Relaxed structures: Pt10Tl2AsP

One point defect at a time was put into Pt10Tl2AsP: P-on-Pt antisite (site 4 of 5); Pt interstitial. The perfect cell has 28 atoms. Its lattice was held, and the atoms relaxed.

A neutral P-on-Pt antisite (site 4 of 5) in Pt10Tl2AsP (Pmmm), 28-atom cell, relaxed in PBEsol (VASP):
{"group": "Fmm2", "cell": {"a": 7.977, "b": 15.955, "c": 14.221}, "sites": [["As", "8b", 0.25, 0.25, 0.2528], ["P", "4a", 0, 0, 0.34], ["P", "8d", 0.2277, 0, 0.7429], ["Pt", "4a", 0, 0, 0.1675], ["Pt", "4a", 0, 0, 0.6415], ["Pt", "4a", 0, 0, 0.85], ["Pt", "8b", 0.25, 0.25, 0.4989], ["Pt", "8c", 0, 0.2492, 0.3555], ["Pt", "8c", 0, 0.2495, 0.1464], ["Pt", "8d", 0.2403, 0, 0.0017], ["Pt", "16e", 0.2403, 0.1155, 0.3506], ["Pt", "16e", 0.2484, 0.1228, 0.1495], ["Tl", "8c", 0, 0.1251, 0.5018], ["Tl", "8c", 0, 0.1255, 0.0003]]}

A neutral Pt interstitial in Pt10Tl2AsP (Pmmm), 28-atom cell, relaxed in PBEsol (VASP):
{"group": "Fmm2", "cell": {"a": 7.977, "b": 14.221, "c": 15.955}, "sites": [["As", "8d", 0.2491, 0, 0.4999], ["P", "8d", 0.2426, 0, 0.2533], ["Pt", "4a", 0, 0, 0.6095], ["Pt", "8b", 0.25, 0.25, 0.0027], ["Pt", "8b", 0.25, 0.25, 0.2511], ["Pt", "8c", 0, 0.0988, 0.7508], ["Pt", "8c", 0, 0.1, 0.2584], ["Pt", "8c", 0, 0.1041, 0.0008], ["Pt", "8c", 0, 0.1179, 0.4836], ["Pt", "16e", 0.2283, 0.1052, 0.132], ["Pt", "16e", 0.2423, 0.1007, 0.8723], ["Tl", "8c", 0, 0.2427, 0.6258], ["Tl", "8c", 0, 0.2437, 0.8715]]}
